Relaxed structures: BaSrPCl

In BaSrPCl, every Sr atom was replaced by Ca, Cd or Pb. Each began in the structure of BaSrPCl, and the atoms and the lattice relaxed within its symmetry.

BaSrPCl (R3m), relaxed in PBEsol (VASP):
{"group": "R3m", "cell": {"a": 4.475, "c": 21.751}, "sites": [["Ba", "3a", 0, 0, 0.9988], ["Cl", "3a", 0, 0, 0.2347], ["P", "3a", 0, 0, 0.7436], ["Sr", "3a", 0, 0, 0.4807]]}

BaSrPCl (R3m), relaxed in TM (VASP):
{"group": "R3m", "cell": {"a": 4.508, "c": 21.735}, "sites": [["Ba", "3a", 0, 0, 0.0014], ["Cl", "3a", 0, 0, 0.7655], ["P", "3a", 0, 0, 0.256], ["Sr", "3a", 0, 0, 0.5192]]}

BaSrPCl (R3m), relaxed in optB88-vdW (SIESTA):
{"group": "R3m", "cell": {"a": 4.528, "c": 21.926}, "sites": [["Ba", "3a", 0, 0, 0.9985], ["Cl", "3a", 0, 0, 0.2345], ["P", "3a", 0, 0, 0.7442], ["Sr", "3a", 0, 0, 0.4807]]}

BaCaPCl (R3m), relaxed in PBEsol (VASP):
{"group": "R3m", "cell": {"a": 4.356, "c": 21.302}, "sites": [["Ba", "3a", 0, 0, 0.9988], ["Ca", "3a", 0, 0, 0.4786], ["Cl", "3a", 0, 0, 0.2321], ["P", "3a", 0, 0, 0.7483]]}

BaCdPCl (R3m), relaxed in PBEsol (VASP):
{"group": "R3m", "cell": {"a": 4.391, "c": 20.832}, "sites": [["Ba", "3a", 0, 0, 0.0041], ["Cd", "3a", 0, 0, 0.5473], ["Cl", "3a", 0, 0, 0.7493], ["P", "3a", 0, 0, 0.2414]]}

BaCdPCl (R3m), relaxed in TM (VASP):
{"group": "R3m", "cell": {"a": 4.42, "c": 20.206}, "sites": [["Ba", "3a", 0, 0, 0.0044], ["Cd", "3a", 0, 0, 0.5437], ["Cl", "3a", 0, 0, 0.7541], ["P", "3a", 0, 0, 0.2399]]}

BaPbPCl (R3m), relaxed in PBEsol (VASP):
{"group": "R3m", "cell": {"a": 4.326, "c": 23.108}, "sites": [["Ba", "3a", 0, 0, 0.9943], ["Cl", "3a", 0, 0, 0.2512], ["P", "3a", 0, 0, 0.743], ["Pb", "3a", 0, 0, 0.4693]]}

BaPbPCl (R3m), relaxed in TM (VASP):
{"group": "R3m", "cell": {"a": 4.346, "c": 23.147}, "sites": [["Ba", "3a", 0, 0, 0.0055], ["Cl", "3a", 0, 0, 0.7503], ["P", "3a", 0, 0, 0.2566], ["Pb", "3a", 0, 0, 0.5298]]}

BaPbPCl (R3m), relaxed in optB88-vdW (SIESTA):
{"group": "R3m", "cell": {"a": 4.431, "c": 22.902}, "sites": [["Ba", "3a", 0, 0, 0.0062], ["Cl", "3a", 0, 0, 0.7511], ["P", "3a", 0, 0, 0.257], ["Pb", "3a", 0, 0, 0.5278]]}

BaCdPCl (R3m), held on the lattice of BaSrPCl, relaxed in r2SCAN (VASP):
{"group": "R3m", "cell": {"a": 4.539, "c": 22.036}, "sites": [["Ba", "3a", 0, 0, 0.0036], ["Cd", "3a", 0, 0, 0.5525], ["Cl", "3a", 0, 0, 0.7424], ["P", "3a", 0, 0, 0.2437]]}

BaCdPCl (R3m), held on the lattice of BaSrPCl, relaxed in PBEsol (VASP):
{"group": "R3m", "cell": {"a": 4.475, "c": 21.751}, "sites": [["Ba", "3a", 0, 0, 0.9967], ["Cd", "3a", 0, 0, 0.4469], ["Cl", "3a", 0, 0, 0.2582], ["P", "3a", 0, 0, 0.7561]]}

BaCdPCl (R3m), held on the lattice of BaSrPCl, relaxed in TM (VASP):
{"group": "R3m", "cell": {"a": 4.508, "c": 21.733}, "sites": [["Ba", "3a", 0, 0, 0.997], ["Cd", "3a", 0, 0, 0.4484], ["Cl", "3a", 0, 0, 0.2557], ["P", "3a", 0, 0, 0.7568]]}
